Computed properties of Sc8Te11Se (C2)

This crystal was built from Sc2Te3 (Fddd) by replacing 8.33% of the Te by Se in an ordered pattern.

HSE06: hybrid DFT (VASP), gave the structure
r2SCAN: meta-GGA DFT (VASP), relaxed for itself
MACE-MPA-0: machine-learned potential, relaxed for itself

Computing times, on virtual CPUs of a shared Intel Xeon server
Method | k-points | One run
HSE06 (VASP) | 2×2×2 | 22 min on 16 CPUs
r2SCAN (VASP) | 3×3×3 | 4.5 min on 8 CPUs
HLE17 (VASP) | 3×3×3 | 60 min on 2 CPUs
MACE-MPA-0 | n/a | under 1 s on 1 CPU
One run is the wall time to compute the 20-atom cell from scratch, at fixed geometry with those k-points, plus any analysis of its bands, orbitals and charges, which differs between methods. Semilocal runs correct the energies, forces and stresses of HSE06 (VASP) for a coarse k-mesh, and a single run's time leaves them out.

Spin-orbit coupling is left out of the properties listed below, though the crystal holds Te. The HSE06 k-mesh is coarse, which can put its gap about 0.1 eV off.

The crystal is monoclinic, C2 (No. 5), with a = 11.550 Å, b = 8.306 Å, c = 13.627 Å, β = 115.0°. Its sites are Sc 4c (0.4201, 0.247, 0.3408), 4c (0.0824, 0.499, 0.1644), 4c (0.2502, 0.748, 0.0003), 4c (0.2593, 0.000, 0.5002); Se 2b (0, 0.524, 1/2); Te 2a (0, 0.749, 0), 2b (0, 0.002, 1/2), 2a (0, 0.248, 0), 4c (0.1648, 0.251, 0.3358), 4c (0.3340, 0.495, 0.1659), 4c (0.3307, 0.247, 0.6647), 4c (0.3322, 0.001, 0.1665).

Band gap (eV): HSE06 gives 0.67, r2SCAN gives 0.34
Formation energy (eV/atom): HSE06 gives −1.500, r2SCAN gives −1.491, MACE-MPA-0 gives −1.292
Volume per atom (Å³): HSE06 gives 29.61, r2SCAN gives 29.91, MACE-MPA-0 gives 30.20
Bulk modulus (GPa): MACE-MPA-0 gives 30
Harmonic-mean hole mass (m_e): r2SCAN gives 0.25

In HSE06 the valence edge is mainly Te p; the conduction edge is mainly Sc d. PBEsol in the program Quantum ESPRESSO disagrees on the band gap, giving 0.00 eV.

At 0 K, MACE-MPA-0 finds no imaginary vibration in a supercell of 80 atoms. Its HSE06 energy of mixing from Sc2Te3 and Sc2Se3 in the Fddd structure is +6 meV/atom.